Relaxed structures: MgNiBi

Hydrostatic pressure was applied to MgNiBi. The atoms and the lattice relaxed at each pressure.

MgNiBi (F-43m), relaxed in LDA (SIESTA):
{"group": "F-43m", "cell": {"a": 6.133}, "sites": [["Bi", "4d", 0.25, 0.25, 0.75], ["Mg", "4c", 0.25, 0.25, 0.25], ["Ni", "4a", 0, 0, 0]]}

MgNiBi (F-43m), at 1 GPa, relaxed in PBE (VASP):
{"group": "F-43m", "cell": {"a": 6.246}, "sites": [["Bi", "4d", 0.25, 0.25, 0.75], ["Mg", "4c", 0.25, 0.25, 0.25], ["Ni", "4a", 0, 0, 0]]}

MgNiBi (F-43m), at 1 GPa, relaxed in PBEsol (GPAW):
{"group": "F-43m", "cell": {"a": 6.148}, "sites": [["Bi", "4d", 0.25, 0.25, 0.75], ["Mg", "4c", 0.25, 0.25, 0.25], ["Ni", "4a", 0, 0, 0]]}

MgNiBi (F-43m), at 1 GPa, relaxed in r2SCAN (VASP):
{"group": "F-43m", "cell": {"a": 6.173}, "sites": [["Bi", "4d", 0.25, 0.25, 0.75], ["Mg", "4c", 0.25, 0.25, 0.25], ["Ni", "4a", 0, 0, 0]]}

MgNiBi (F-43m), at 1 GPa, relaxed in LDA (SIESTA):
{"group": "F-43m", "cell": {"a": 6.108}, "sites": [["Bi", "4d", 0.25, 0.25, 0.75], ["Mg", "4c", 0.25, 0.25, 0.25], ["Ni", "4a", 0, 0, 0]]}

MgNiBi (F-43m), at 2 GPa, relaxed in PBE (VASP):
{"group": "F-43m", "cell": {"a": 6.217}, "sites": [["Bi", "4d", 0.25, 0.25, 0.75], ["Mg", "4c", 0.25, 0.25, 0.25], ["Ni", "4a", 0, 0, 0]]}

MgNiBi (F-43m), at 2 GPa, relaxed in PBEsol (GPAW):
{"group": "F-43m", "cell": {"a": 6.124}, "sites": [["Bi", "4d", 0.25, 0.25, 0.75], ["Mg", "4c", 0.25, 0.25, 0.25], ["Ni", "4a", 0, 0, 0]]}

MgNiBi (F-43m), at 2 GPa, relaxed in r2SCAN (VASP):
{"group": "F-43m", "cell": {"a": 6.149}, "sites": [["Bi", "4d", 0.25, 0.25, 0.75], ["Mg", "4c", 0.25, 0.25, 0.25], ["Ni", "4a", 0, 0, 0]]}

MgNiBi (F-43m), at 2 GPa, relaxed in LDA (SIESTA):
{"group": "F-43m", "cell": {"a": 6.086}, "sites": [["Bi", "4d", 0.25, 0.25, 0.75], ["Mg", "4c", 0.25, 0.25, 0.25], ["Ni", "4a", 0, 0, 0]]}

MgNiBi (F-43m), at 3 GPa, relaxed in PBE (VASP):
{"group": "F-43m", "cell": {"a": 6.19}, "sites": [["Bi", "4d", 0.25, 0.25, 0.75], ["Mg", "4c", 0.25, 0.25, 0.25], ["Ni", "4a", 0, 0, 0]]}

MgNiBi (F-43m), at 3 GPa, relaxed in PBEsol (GPAW):
{"group": "F-43m", "cell": {"a": 6.101}, "sites": [["Bi", "4d", 0.25, 0.25, 0.75], ["Mg", "4c", 0.25, 0.25, 0.25], ["Ni", "4a", 0, 0, 0]]}

MgNiBi (F-43m), at 3 GPa, relaxed in r2SCAN (VASP):
{"group": "F-43m", "cell": {"a": 6.126}, "sites": [["Bi", "4d", 0.25, 0.25, 0.75], ["Mg", "4c", 0.25, 0.25, 0.25], ["Ni", "4a", 0, 0, 0]]}

MgNiBi (F-43m), at 3 GPa, relaxed in LDA (SIESTA):
{"group": "F-43m", "cell": {"a": 6.065}, "sites": [["Bi", "4d", 0.25, 0.25, 0.75], ["Mg", "4c", 0.25, 0.25, 0.25], ["Ni", "4a", 0, 0, 0]]}
